Relaxed structures: Ge9C

A uniaxial stress strained Ge9C along [0001]. Positive strain is tensile. Indices refer to the conventional cell of the ordered crystal (R3m). On the cubic axes of the simpler crystal in which C and Ge aren't told apart, [0001] is of the type <111>. The atoms and the rest of the lattice relaxed, so that the only stress is the imposed one.

Ge9C (R3m), relaxed in vdW-DF-cx (VASP):
{"group": "R3m", "cell": {"a": 3.918, "c": 48.148}, "sites": [["C", "3a", 0, 0, 0.051], ["Ge", "3a", 0, 0, 0.0927], ["Ge", "3a", 0, 0, 0.2518], ["Ge", "3a", 0, 0, 0.3031], ["Ge", "3a", 0, 0, 0.4452], ["Ge", "3a", 0, 0, 0.4963], ["Ge", "3a", 0, 0, 0.6549], ["Ge", "3a", 0, 0, 0.7065], ["Ge", "3a", 0, 0, 0.8485], ["Ge", "3a", 0, 0, 0.8998]]}

Ge9C (R3m), relaxed in r2SCAN+rVV10 (our DFT code):
{"group": "R3m", "cell": {"a": 3.869, "c": 47.425}, "sites": [["C", "3a", 0, 0, 0.0513], ["Ge", "3a", 0, 0, 0.0932], ["Ge", "3a", 0, 0, 0.2516], ["Ge", "3a", 0, 0, 0.303], ["Ge", "3a", 0, 0, 0.4454], ["Ge", "3a", 0, 0, 0.4966], ["Ge", "3a", 0, 0, 0.6546], ["Ge", "3a", 0, 0, 0.7061], ["Ge", "3a", 0, 0, 0.8485], ["Ge", "3a", 0, 0, 0.8998]]}

Ge9C (R3m), -1.6% uniaxial strain along [0001], relaxed in r2SCAN (our DFT code):
{"group": "R3m", "cell": {"a": 3.894, "c": 46.8}, "sites": [["C", "3a", 0, 0, 0.0512], ["Ge", "3a", 0, 0, 0.0934], ["Ge", "3a", 0, 0, 0.2514], ["Ge", "3a", 0, 0, 0.3032], ["Ge", "3a", 0, 0, 0.4453], ["Ge", "3a", 0, 0, 0.4968], ["Ge", "3a", 0, 0, 0.6543], ["Ge", "3a", 0, 0, 0.7062], ["Ge", "3a", 0, 0, 0.8483], ["Ge", "3a", 0, 0, 0.9]]}

Ge9C (R3m), -1.6% uniaxial strain along [0001], relaxed in PBEsol (our DFT code):
{"group": "R3m", "cell": {"a": 3.888, "c": 46.853}, "sites": [["C", "3a", 0, 0, 0.9491], ["Ge", "3a", 0, 0, 0.1], ["Ge", "3a", 0, 0, 0.1516], ["Ge", "3a", 0, 0, 0.2935], ["Ge", "3a", 0, 0, 0.3454], ["Ge", "3a", 0, 0, 0.5034], ["Ge", "3a", 0, 0, 0.5548], ["Ge", "3a", 0, 0, 0.6967], ["Ge", "3a", 0, 0, 0.7484], ["Ge", "3a", 0, 0, 0.907]]}

Ge9C (R3m), -1.6% uniaxial strain along [0001], relaxed in r2SCAN+rVV10 (our DFT code):
{"group": "R3m", "cell": {"a": 3.881, "c": 46.668}, "sites": [["C", "3a", 0, 0, 0.0511], ["Ge", "3a", 0, 0, 0.0934], ["Ge", "3a", 0, 0, 0.2514], ["Ge", "3a", 0, 0, 0.3032], ["Ge", "3a", 0, 0, 0.4453], ["Ge", "3a", 0, 0, 0.4968], ["Ge", "3a", 0, 0, 0.6543], ["Ge", "3a", 0, 0, 0.7062], ["Ge", "3a", 0, 0, 0.8483], ["Ge", "3a", 0, 0, 0.9]]}

Ge9C (R3m), -1.6% uniaxial strain along [0001], relaxed in HSE06 (our DFT code):
{"group": "R3m", "cell": {"a": 3.895, "c": 46.884}, "sites": [["C", "3a", 0, 0, 0.9487], ["Ge", "3a", 0, 0, 0.1], ["Ge", "3a", 0, 0, 0.1517], ["Ge", "3a", 0, 0, 0.2939], ["Ge", "3a", 0, 0, 0.3457], ["Ge", "3a", 0, 0, 0.5032], ["Ge", "3a", 0, 0, 0.5548], ["Ge", "3a", 0, 0, 0.6969], ["Ge", "3a", 0, 0, 0.7487], ["Ge", "3a", 0, 0, 0.9065]]}

Ge9C (R3m), -0.8% uniaxial strain along [0001], relaxed in r2SCAN (our DFT code):
{"group": "R3m", "cell": {"a": 3.889, "c": 47.18}, "sites": [["C", "3a", 0, 0, 0.0513], ["Ge", "3a", 0, 0, 0.0933], ["Ge", "3a", 0, 0, 0.2514], ["Ge", "3a", 0, 0, 0.3031], ["Ge", "3a", 0, 0, 0.4453], ["Ge", "3a", 0, 0, 0.4967], ["Ge", "3a", 0, 0, 0.6544], ["Ge", "3a", 0, 0, 0.7061], ["Ge", "3a", 0, 0, 0.8484], ["Ge", "3a", 0, 0, 0.8999]]}

Ge9C (R3m), -0.8% uniaxial strain along [0001], relaxed in PBEsol (our DFT code):
{"group": "R3m", "cell": {"a": 3.882, "c": 47.234}, "sites": [["C", "3a", 0, 0, 0.051], ["Ge", "3a", 0, 0, 0.0929], ["Ge", "3a", 0, 0, 0.2516], ["Ge", "3a", 0, 0, 0.3032], ["Ge", "3a", 0, 0, 0.4452], ["Ge", "3a", 0, 0, 0.4965], ["Ge", "3a", 0, 0, 0.6547], ["Ge", "3a", 0, 0, 0.7065], ["Ge", "3a", 0, 0, 0.8484], ["Ge", "3a", 0, 0, 0.8999]]}

Ge9C (R3m), -0.8% uniaxial strain along [0001], relaxed in r2SCAN+rVV10 (our DFT code):
{"group": "R3m", "cell": {"a": 3.875, "c": 47.048}, "sites": [["C", "3a", 0, 0, 0.9488], ["Ge", "3a", 0, 0, 0.1001], ["Ge", "3a", 0, 0, 0.1516], ["Ge", "3a", 0, 0, 0.2938], ["Ge", "3a", 0, 0, 0.3455], ["Ge", "3a", 0, 0, 0.5033], ["Ge", "3a", 0, 0, 0.5547], ["Ge", "3a", 0, 0, 0.6969], ["Ge", "3a", 0, 0, 0.7485], ["Ge", "3a", 0, 0, 0.9067]]}

Ge9C (R3m), -0.8% uniaxial strain along [0001], relaxed in HSE06 (our DFT code):
{"group": "R3m", "cell": {"a": 3.89, "c": 47.265}, "sites": [["C", "3a", 0, 0, 0.0514], ["Ge", "3a", 0, 0, 0.0934], ["Ge", "3a", 0, 0, 0.2514], ["Ge", "3a", 0, 0, 0.303], ["Ge", "3a", 0, 0, 0.4453], ["Ge", "3a", 0, 0, 0.4967], ["Ge", "3a", 0, 0, 0.6544], ["Ge", "3a", 0, 0, 0.7061], ["Ge", "3a", 0, 0, 0.8483], ["Ge", "3a", 0, 0, 0.8999]]}

Ge9C (R3m), +0.8% uniaxial strain along [0001], relaxed in r2SCAN (our DFT code):
{"group": "R3m", "cell": {"a": 3.879, "c": 47.941}, "sites": [["C", "3a", 0, 0, 0.9484], ["Ge", "3a", 0, 0, 0.1003], ["Ge", "3a", 0, 0, 0.1515], ["Ge", "3a", 0, 0, 0.2939], ["Ge", "3a", 0, 0, 0.3454], ["Ge", "3a", 0, 0, 0.5035], ["Ge", "3a", 0, 0, 0.5546], ["Ge", "3a", 0, 0, 0.6971], ["Ge", "3a", 0, 0, 0.7484], ["Ge", "3a", 0, 0, 0.9069]]}

Ge9C (R3m), +0.8% uniaxial strain along [0001], relaxed in PBEsol (our DFT code):
{"group": "R3m", "cell": {"a": 3.871, "c": 47.996}, "sites": [["C", "3a", 0, 0, 0.0513], ["Ge", "3a", 0, 0, 0.0927], ["Ge", "3a", 0, 0, 0.2518], ["Ge", "3a", 0, 0, 0.303], ["Ge", "3a", 0, 0, 0.4453], ["Ge", "3a", 0, 0, 0.4963], ["Ge", "3a", 0, 0, 0.655], ["Ge", "3a", 0, 0, 0.7065], ["Ge", "3a", 0, 0, 0.8485], ["Ge", "3a", 0, 0, 0.8997]]}

Ge9C (R3m), +0.8% uniaxial strain along [0001], relaxed in r2SCAN+rVV10 (our DFT code):
{"group": "R3m", "cell": {"a": 3.864, "c": 47.806}, "sites": [["C", "3a", 0, 0, 0.0515], ["Ge", "3a", 0, 0, 0.0931], ["Ge", "3a", 0, 0, 0.2516], ["Ge", "3a", 0, 0, 0.3029], ["Ge", "3a", 0, 0, 0.4454], ["Ge", "3a", 0, 0, 0.4965], ["Ge", "3a", 0, 0, 0.6547], ["Ge", "3a", 0, 0, 0.7062], ["Ge", "3a", 0, 0, 0.8485], ["Ge", "3a", 0, 0, 0.8997]]}

Ge9C (R3m), +0.8% uniaxial strain along [0001], relaxed in HSE06 (our DFT code):
{"group": "R3m", "cell": {"a": 3.879, "c": 48.028}, "sites": [["C", "3a", 0, 0, 0.0516], ["Ge", "3a", 0, 0, 0.0932], ["Ge", "3a", 0, 0, 0.2516], ["Ge", "3a", 0, 0, 0.3029], ["Ge", "3a", 0, 0, 0.4454], ["Ge", "3a", 0, 0, 0.4965], ["Ge", "3a", 0, 0, 0.6546], ["Ge", "3a", 0, 0, 0.7061], ["Ge", "3a", 0, 0, 0.8484], ["Ge", "3a", 0, 0, 0.8997]]}

Ge9C (R3m), +1.6% uniaxial strain along [0001], relaxed in r2SCAN (our DFT code):
{"group": "R3m", "cell": {"a": 3.874, "c": 48.322}, "sites": [["C", "3a", 0, 0, 0.9483], ["Ge", "3a", 0, 0, 0.1004], ["Ge", "3a", 0, 0, 0.1515], ["Ge", "3a", 0, 0, 0.2938], ["Ge", "3a", 0, 0, 0.3453], ["Ge", "3a", 0, 0, 0.5036], ["Ge", "3a", 0, 0, 0.5546], ["Ge", "3a", 0, 0, 0.6971], ["Ge", "3a", 0, 0, 0.7484], ["Ge", "3a", 0, 0, 0.907]]}

Ge9C (R3m), +1.6% uniaxial strain along [0001], relaxed in PBEsol (our DFT code):
{"group": "R3m", "cell": {"a": 3.866, "c": 48.376}, "sites": [["C", "3a", 0, 0, 0.9486], ["Ge", "3a", 0, 0, 0.1004], ["Ge", "3a", 0, 0, 0.1514], ["Ge", "3a", 0, 0, 0.2935], ["Ge", "3a", 0, 0, 0.3449], ["Ge", "3a", 0, 0, 0.5039], ["Ge", "3a", 0, 0, 0.5546], ["Ge", "3a", 0, 0, 0.6971], ["Ge", "3a", 0, 0, 0.7481], ["Ge", "3a", 0, 0, 0.9074]]}

Ge9C (R3m), +1.6% uniaxial strain along [0001], relaxed in vdW-DF-cx (VASP):
{"group": "R3m", "cell": {"a": 3.906, "c": 48.921}, "sites": [["C", "3a", 0, 0, 0.9487], ["Ge", "3a", 0, 0, 0.1004], ["Ge", "3a", 0, 0, 0.1514], ["Ge", "3a", 0, 0, 0.2934], ["Ge", "3a", 0, 0, 0.3448], ["Ge", "3a", 0, 0, 0.5039], ["Ge", "3a", 0, 0, 0.5547], ["Ge", "3a", 0, 0, 0.697], ["Ge", "3a", 0, 0, 0.7481], ["Ge", "3a", 0, 0, 0.9075]]}

Ge9C (R3m), +1.6% uniaxial strain along [0001], relaxed in r2SCAN+rVV10 (our DFT code):
{"group": "R3m", "cell": {"a": 3.86, "c": 48.186}, "sites": [["C", "3a", 0, 0, 0.0516], ["Ge", "3a", 0, 0, 0.093], ["Ge", "3a", 0, 0, 0.2517], ["Ge", "3a", 0, 0, 0.3028], ["Ge", "3a", 0, 0, 0.4455], ["Ge", "3a", 0, 0, 0.4964], ["Ge", "3a", 0, 0, 0.6548], ["Ge", "3a", 0, 0, 0.7062], ["Ge", "3a", 0, 0, 0.8485], ["Ge", "3a", 0, 0, 0.8996]]}

Ge9C (R3m), +1.6% uniaxial strain along [0001], relaxed in HSE06 (our DFT code):
{"group": "R3m", "cell": {"a": 3.875, "c": 48.409}, "sites": [["C", "3a", 0, 0, 0.0517], ["Ge", "3a", 0, 0, 0.0931], ["Ge", "3a", 0, 0, 0.2516], ["Ge", "3a", 0, 0, 0.3028], ["Ge", "3a", 0, 0, 0.4454], ["Ge", "3a", 0, 0, 0.4964], ["Ge", "3a", 0, 0, 0.6547], ["Ge", "3a", 0, 0, 0.7061], ["Ge", "3a", 0, 0, 0.8485], ["Ge", "3a", 0, 0, 0.8996]]}

Ge9C (R3m), +1.6% uniaxial strain along [0001], other dimensions held, relaxed in r2SCAN (our DFT code):
{"group": "R3m", "cell": {"a": 3.884, "c": 48.322}, "sites": [["C", "3a", 0, 0, 0.0517], ["Ge", "3a", 0, 0, 0.0931], ["Ge", "3a", 0, 0, 0.2516], ["Ge", "3a", 0, 0, 0.3029], ["Ge", "3a", 0, 0, 0.4454], ["Ge", "3a", 0, 0, 0.4964], ["Ge", "3a", 0, 0, 0.6547], ["Ge", "3a", 0, 0, 0.7062], ["Ge", "3a", 0, 0, 0.8485], ["Ge", "3a", 0, 0, 0.8997]]}

Ge9C (R3m), +1.6% uniaxial strain along [0001], other dimensions held, relaxed in PBEsol (our DFT code):
{"group": "R3m", "cell": {"a": 3.876, "c": 48.376}, "sites": [["C", "3a", 0, 0, 0.0514], ["Ge", "3a", 0, 0, 0.0926], ["Ge", "3a", 0, 0, 0.2518], ["Ge", "3a", 0, 0, 0.303], ["Ge", "3a", 0, 0, 0.4453], ["Ge", "3a", 0, 0, 0.4962], ["Ge", "3a", 0, 0, 0.655], ["Ge", "3a", 0, 0, 0.7065], ["Ge", "3a", 0, 0, 0.8485], ["Ge", "3a", 0, 0, 0.8996]]}

Ge9C (R3m), +1.6% uniaxial strain along [0001], other dimensions held, relaxed in r2SCAN+rVV10 (our DFT code):
{"group": "R3m", "cell": {"a": 3.869, "c": 48.186}, "sites": [["C", "3a", 0, 0, 0.0516], ["Ge", "3a", 0, 0, 0.093], ["Ge", "3a", 0, 0, 0.2516], ["Ge", "3a", 0, 0, 0.3029], ["Ge", "3a", 0, 0, 0.4454], ["Ge", "3a", 0, 0, 0.4964], ["Ge", "3a", 0, 0, 0.6547], ["Ge", "3a", 0, 0, 0.7062], ["Ge", "3a", 0, 0, 0.8485], ["Ge", "3a", 0, 0, 0.8997]]}

Ge9C (R3m), +1.6% uniaxial strain along [0001], other dimensions held, relaxed in HSE06 (our DFT code):
{"group": "R3m", "cell": {"a": 3.884, "c": 48.409}, "sites": [["C", "3a", 0, 0, 0.0518], ["Ge", "3a", 0, 0, 0.0931], ["Ge", "3a", 0, 0, 0.2516], ["Ge", "3a", 0, 0, 0.3028], ["Ge", "3a", 0, 0, 0.4454], ["Ge", "3a", 0, 0, 0.4964], ["Ge", "3a", 0, 0, 0.6546], ["Ge", "3a", 0, 0, 0.7061], ["Ge", "3a", 0, 0, 0.8485], ["Ge", "3a", 0, 0, 0.8997]]}
